Relaxed structures: Ga4PbSi

The amount of Sn in Ga4PbSi was varied, by putting it in place of one Ga atom (site 3 of 4) in cells of 24 and 6 atoms. In each cell the atoms and the lattice relaxed.

Sn substituting for Ga (site 3 of 4) in Ga4PbSi (R3m), 6.25% Sn, relaxed in PBEsol (VASP):
{"group": "R3m", "cell": {"a": 7.948, "c": 27.766}, "sites": [["Ga", "3a", 0, 0, 0.131], ["Ga", "3a", 0, 0, 0.7062], ["Ga", "3a", 0, 0, 0.8282], ["Ga", "9b", 0.0038, 0.5019, 0.8507], ["Ga", "9b", 0.0094, 0.5047, 0.7061], ["Ga", "9b", 0.0299, 0.515, 0.1306], ["Ga", "9b", 0.1669, 0.3337, 0.6557], ["Pb", "3a", 0, 0, 0.5889], ["Pb", "9b", 0.0394, 0.5197, 0.5801], ["Si", "3a", 0, 0, 0.4087], ["Si", "9b", 0.0042, 0.5021, 0.4194], ["Sn", "3a", 0, 0, 0.3094]]}

Sn substituting for Ga (site 3 of 4) in Ga4PbSi (R3m), 25% Sn, relaxed in PBEsol (VASP):
6
Lattice="0 -3.7709 0 0 -1.8855 -3.2657 10.7799 -1.8855 -1.0886" pbc="T T T"
Pb 2.41 -5.656 -3.266
Ga 6.89 -5.656 -3.266
Ga 0.34 -3.771 -2.177
Ga 9.548 -3.771 -2.177
Sn 4.987 -1.885 -1.089
Si 8.165 -1.885 -1.089
